Relaxed structures: Zr2TiC3

In Zr2TiC3, one Ti atom in 5 was replaced by V or W. All runs used one cell of 30 atoms, in which the atoms and the lattice relaxed.

Zr2TiC3 (I4/mmm), relaxed in SG4 (VASP):
{"group": "I4/mmm", "cell": {"a": 3.231, "c": 13.631}, "sites": [["C", "2a", 0, 0, 0], ["C", "4e", 0, 0, 0.3386], ["Ti", "2b", 0, 0, 0.5], ["Zr", "4e", 0, 0, 0.1638]]}

Zr2TiC3 (I4/mmm), relaxed in r2SCAN+SOC (our DFT code):
{"group": "I4/mmm", "cell": {"a": 3.262, "c": 13.754}, "sites": [["C", "2a", 0, 0, 0], ["C", "4e", 0, 0, 0.3389], ["Ti", "2b", 0, 0, 0.5], ["Zr", "4e", 0, 0, 0.1633]]}

Zr2TiC3 (I4/mmm), relaxed in HSE06 (our DFT code):
{"group": "I4/mmm", "cell": {"a": 3.247, "c": 13.684}, "sites": [["C", "2a", 0, 0, 0], ["C", "4e", 0, 0, 0.3391], ["Ti", "2b", 0, 0, 0.5], ["Zr", "4e", 0, 0, 0.1633]]}

Zr2TiC3 (I4/mmm), relaxed in HSE03 (our DFT code):
{"group": "I4/mmm", "cell": {"a": 3.248, "c": 13.689}, "sites": [["C", "2a", 0, 0, 0], ["C", "4e", 0, 0, 0.3391], ["Ti", "2b", 0, 0, 0.5], ["Zr", "4e", 0, 0, 0.1634]]}

V substituting for Ti in Zr2TiC3 (I4/mmm), 1 in 5, relaxed in r2SCAN (our DFT code):
{"group": "I4/m", "cell": {"a": 7.282, "c": 13.703}, "sites": [["C", "2b", 0, 0, 0.5], ["C", "4e", 0, 0, 0.1581], ["C", "8h", 0.0987, 0.7053, 0], ["C", "16i", 0.1002, 0.6998, 0.3392], ["Ti", "8h", 0.1014, 0.7001, 0.5], ["V", "2a", 0, 0, 0], ["Zr", "4e", 0, 0, 0.3366], ["Zr", "16i", 0.0998, 0.7004, 0.163]]}

V substituting for Ti in Zr2TiC3 (I4/mmm), 1 in 5, relaxed in PBEsol (our DFT code):
{"group": "I4/m", "cell": {"a": 7.217, "c": 13.587}, "sites": [["C", "2a", 0, 0, 0], ["C", "4e", 0, 0, 0.3418], ["C", "8h", 0.0987, 0.7049, 0.5], ["C", "16i", 0.1001, 0.6998, 0.161], ["Ti", "8h", 0.1005, 0.7, 0], ["V", "2b", 0, 0, 0.5], ["Zr", "4e", 0, 0, 0.164], ["Zr", "16i", 0.0999, 0.7005, 0.3366]]}

V substituting for Ti in Zr2TiC3 (I4/mmm), 1 in 5, relaxed in SG4 (VASP):
{"group": "I4/m", "cell": {"a": 7.213, "c": 13.581}, "sites": [["C", "2a", 0, 0, 0], ["C", "4e", 0, 0, 0.3417], ["C", "8h", 0.0987, 0.7049, 0.5], ["C", "16i", 0.1001, 0.6998, 0.1611], ["Ti", "8h", 0.1004, 0.6999, 0], ["V", "2b", 0, 0, 0.5], ["Zr", "4e", 0, 0, 0.1641], ["Zr", "16i", 0.0999, 0.7004, 0.3365]]}

V substituting for Ti in Zr2TiC3 (I4/mmm), 1 in 5, relaxed in r2SCAN+SOC (our DFT code):
{"group": "I4/m", "cell": {"a": 7.281, "c": 13.702}, "sites": [["C", "2a", 0, 0, 0], ["C", "4e", 0, 0, 0.3419], ["C", "8h", 0.0987, 0.7053, 0.5], ["C", "16i", 0.1002, 0.6998, 0.1608], ["Ti", "8h", 0.1015, 0.7001, 0], ["V", "2b", 0, 0, 0.5], ["Zr", "4e", 0, 0, 0.1634], ["Zr", "16i", 0.0998, 0.7004, 0.337]]}

V substituting for Ti in Zr2TiC3 (I4/mmm), 1 in 5, relaxed in HSE06 (our DFT code):
{"group": "I4/m", "cell": {"a": 7.246, "c": 13.627}, "sites": [["C", "2a", 0, 0, 0], ["C", "4e", 0, 0, 0.3424], ["C", "8h", 0.0984, 0.7065, 0.5], ["C", "16i", 0.1002, 0.6998, 0.1606], ["Ti", "8h", 0.1021, 0.7002, 0], ["V", "2b", 0, 0, 0.5], ["Zr", "4e", 0, 0, 0.1635], ["Zr", "16i", 0.0997, 0.7004, 0.3369]]}

V substituting for Ti in Zr2TiC3 (I4/mmm), 1 in 5, relaxed in HSE03 (our DFT code):
{"group": "I4/m", "cell": {"a": 7.249, "c": 13.633}, "sites": [["C", "2a", 0, 0, 0], ["C", "4e", 0, 0, 0.3424], ["C", "8h", 0.0984, 0.7064, 0.5], ["C", "16i", 0.1002, 0.6998, 0.1606], ["Ti", "8h", 0.102, 0.7002, 0], ["V", "2b", 0, 0, 0.5], ["Zr", "4e", 0, 0, 0.1635], ["Zr", "16i", 0.0997, 0.7004, 0.3369]]}

W substituting for Ti in Zr2TiC3 (I4/mmm), 1 in 5, relaxed in r2SCAN (our DFT code):
{"group": "I4/m", "cell": {"a": 7.286, "c": 13.733}, "sites": [["C", "2b", 0, 0, 0.5], ["C", "4e", 0, 0, 0.1591], ["C", "8h", 0.0987, 0.7062, 0], ["C", "16i", 0.1, 0.6998, 0.339], ["Ti", "8h", 0.0989, 0.7009, 0.5], ["W", "2a", 0, 0, 0], ["Zr", "4e", 0, 0, 0.3364], ["Zr", "16i", 0.1003, 0.6996, 0.1636]]}

W substituting for Ti in Zr2TiC3 (I4/mmm), 1 in 5, relaxed in PBEsol (our DFT code):
{"group": "I4/m", "cell": {"a": 7.222, "c": 13.624}, "sites": [["C", "2a", 0, 0, 0], ["C", "4e", 0, 0, 0.3403], ["C", "8h", 0.0989, 0.7053, 0.5], ["C", "16i", 0.1, 0.6998, 0.1611], ["Ti", "8h", 0.0983, 0.7007, 0], ["W", "2b", 0, 0, 0.5], ["Zr", "4e", 0, 0, 0.1641], ["Zr", "16i", 0.1003, 0.6997, 0.3361]]}

W substituting for Ti in Zr2TiC3 (I4/mmm), 1 in 5, relaxed in SG4 (VASP):
{"group": "I4/m", "cell": {"a": 7.217, "c": 13.618}, "sites": [["C", "2a", 0, 0, 0], ["C", "4e", 0, 0, 0.3402], ["C", "8h", 0.0989, 0.7052, 0.5], ["C", "16i", 0.1, 0.6998, 0.1612], ["Ti", "8h", 0.0983, 0.7007, 0], ["W", "2b", 0, 0, 0.5], ["Zr", "4e", 0, 0, 0.1641], ["Zr", "16i", 0.1003, 0.6997, 0.336]]}

W substituting for Ti in Zr2TiC3 (I4/mmm), 1 in 5, relaxed in r2SCAN+SOC (our DFT code):
{"group": "I4/m", "cell": {"a": 7.286, "c": 13.732}, "sites": [["C", "2a", 0, 0, 0], ["C", "4e", 0, 0, 0.3409], ["C", "8h", 0.0987, 0.7062, 0.5], ["C", "16i", 0.1, 0.6998, 0.161], ["Ti", "8h", 0.099, 0.7009, 0], ["W", "2b", 0, 0, 0.5], ["Zr", "4e", 0, 0, 0.1636], ["Zr", "16i", 0.1003, 0.6996, 0.3365]]}

W substituting for Ti in Zr2TiC3 (I4/mmm), 1 in 5, relaxed in HSE06 (our DFT code):
{"group": "I4/m", "cell": {"a": 7.251, "c": 13.659}, "sites": [["C", "2a", 0, 0, 0], ["C", "4e", 0, 0, 0.3409], ["C", "8h", 0.0986, 0.7059, 0.5], ["C", "16i", 0.1, 0.6998, 0.1608], ["Ti", "8h", 0.099, 0.7008, 0], ["W", "2b", 0, 0, 0.5], ["Zr", "4e", 0, 0, 0.1636], ["Zr", "16i", 0.1003, 0.6996, 0.3363]]}

W substituting for Ti in Zr2TiC3 (I4/mmm), 1 in 5, relaxed in HSE03 (our DFT code):
{"group": "I4/m", "cell": {"a": 7.254, "c": 13.666}, "sites": [["C", "2a", 0, 0, 0], ["C", "4e", 0, 0, 0.3409], ["C", "8h", 0.0987, 0.7058, 0.5], ["C", "16i", 0.1, 0.6998, 0.1608], ["Ti", "8h", 0.0989, 0.7008, 0], ["W", "2b", 0, 0, 0.5], ["Zr", "4e", 0, 0, 0.1636], ["Zr", "16i", 0.1003, 0.6996, 0.3363]]}
